Relaxed structures: CaNbO3

In CaNbO3, every Ca atom was replaced by Mg, Ba or Pb. Each began in the structure of CaNbO3, and the atoms and the lattice relaxed within its symmetry.

MgNbO3 (Pm-3m), unstable to distortion according to a learned potential, relaxed in PBEsol (GPAW):
{"group": "Pm-3m", "cell": {"a": 3.95}, "sites": [["Mg", "1a", 0, 0, 0], ["Nb", "1b", 0.5, 0.5, 0.5], ["O", "3c", 0, 0.5, 0.5]]}

PbNbO3 (Pm-3m), held on the lattice of CaNbO3, relaxed in PBEsol (GPAW):
{"group": "Pm-3m", "cell": {"a": 3.975}, "sites": [["Nb", "1b", 0.5, 0.5, 0.5], ["O", "3c", 0, 0.5, 0.5], ["Pb", "1a", 0, 0, 0]]}
